Relaxed structures: YB6

One point defect at a time was put into YB6: Y vacancy; B interstitial. The perfect cell has 28 atoms. Its lattice was held, and the atoms relaxed.

A neutral Y vacancy in YB6 (Pm-3m), 28-atom cell, relaxed in r2SCAN (VASP):
{"group": "Im-3m", "cell": {"a": 8.18}, "sites": [["B", "48k", 0.1001, 0.249, 0.249], ["Y", "6b", 0, 0, 0.5]]}

A neutral B interstitial in YB6 (Pm-3m), 28-atom cell, relaxed in r2SCAN (VASP):
29
Lattice="4.09 4.09 4.09 -4.09 4.09 -4.09 -4.09 -4.09 4.09" pbc="T T T"
B -2.136 4.85 -2.073
B -4.914 2.005 -1.926
B -3.279 1.986 -1.939
B -1.947 2.115 -0.827
B -2.007 5.993 -0.76
Y -3.969 4.003 0.044
Y -0.08 0.18 0.103
Y -4.014 0.074 0.163
Y -0.057 3.983 0.604
B -1.916 2.153 0.786
B -2.001 6.022 0.872
B -3.316 2.193 1.806
B -2.041 0.783 1.869
B -6.174 -0.866 1.966
B -2.051 -0.853 1.991
B -4.928 1.929 2.032
B -0.87 2.01 2.185
B 0.764 1.998 2.196
B 2.039 3.214 2.189
B -2.048 3.256 2.181
B -2.053 4.879 2.197
B 2.051 4.86 2.152
B -3.586 0.799 2.619
B -2.141 -1.976 3.325
B -2.298 1.841 3.277
B -2.133 1.93 4.913
B -2.136 -2.026 4.963
B -0.826 2.011 6.053
B 0.808 2 6.12

A neutral B interstitial in YB6 (Pm-3m), 28-atom cell, relaxed in PBEsol (VASP):
29
Lattice="4.077 4.077 4.077 -4.077 4.077 -4.077 -4.077 -4.077 4.077" pbc="T T T"
B -2.13 4.833 -2.085
B -4.914 2.015 -1.892
B -3.28 1.984 -1.909
B -1.927 2.137 -0.825
B -1.973 5.949 -0.753
Y -4.004 0.058 0.119
Y -0.068 0.256 0.082
Y -3.89 4.001 0.05
Y -0.045 4.005 0.641
B -1.887 2.185 0.787
B -1.986 5.989 0.875
B -2.021 0.792 1.818
B -3.295 2.141 1.783
B -6.165 -0.864 1.931
B -2.084 -0.838 1.975
B -4.907 1.905 2.009
B -0.861 2.008 2.203
B 0.769 2 2.212
B -2.058 3.24 2.204
B 2.048 3.203 2.207
B 2.04 4.844 2.172
B -2.061 4.864 2.218
B -3.556 0.71 2.571
B -2.165 -1.945 3.32
B -2.309 1.797 3.263
B -2.154 1.896 4.898
B -2.146 -1.999 4.953
B -0.836 2.002 6.013
B 0.79 1.989 6.085
